Relaxed structures: CsCdF3

The amount of O in CsCdF3 was varied, by putting it in place of one F atom in cells of 40, 20 and 10 atoms. In each cell the atoms and the lattice relaxed.

O substituting for F in CsCdF3 (Pm-3m), 4.17% O, spin-polarized, relaxed in PBEsol (Quantum ESPRESSO):
{"group": "P4/mmm", "cell": {"a": 8.949, "c": 8.906}, "sites": [["Cd", "2g", 0, 0, 0.248], ["Cd", "2h", 0.5, 0.5, 0.2502], ["Cd", "4i", 0, 0.5, 0.2503], ["Cs", "4j", 0.2507, 0.2507, 0], ["Cs", "4k", 0.2499, 0.2499, 0.5], ["F", "1b", 0, 0, 0.5], ["F", "1c", 0.5, 0.5, 0], ["F", "1d", 0.5, 0.5, 0.5], ["F", "2e", 0, 0.5, 0.5], ["F", "2f", 0, 0.5, 0], ["F", "8s", 0, 0.2512, 0.2523], ["F", "8t", 0.2502, 0.5, 0.2491], ["O", "1a", 0, 0, 0]]}

O substituting for F in CsCdF3 (Pm-3m), 8.33% O, spin-polarized, relaxed in PBEsol (Quantum ESPRESSO):
{"group": "I4/mmm", "cell": {"a": 8.966, "c": 8.885}, "sites": [["Cd", "4d", 0, 0.5, 0.25], ["Cd", "4e", 0, 0, 0.2518], ["Cs", "8h", 0.2492, 0.2492, 0], ["F", "2a", 0, 0, 0], ["F", "4c", 0, 0.5, 0], ["F", "16n", 0, 0.251, 0.2469], ["O", "2b", 0, 0, 0.5]]}

O substituting for F in CsCdF3 (Pm-3m), 16.7% O, spin-polarized, relaxed in PBEsol (Quantum ESPRESSO):
{"group": "I4/mmm", "cell": {"a": 6.342, "c": 8.833}, "sites": [["Cd", "4e", 0, 0, 0.2524], ["Cs", "4c", 0, 0.5, 0], ["F", "2a", 0, 0, 0], ["F", "8f", 0.25, 0.25, 0.25], ["O", "2b", 0, 0, 0.5]]}
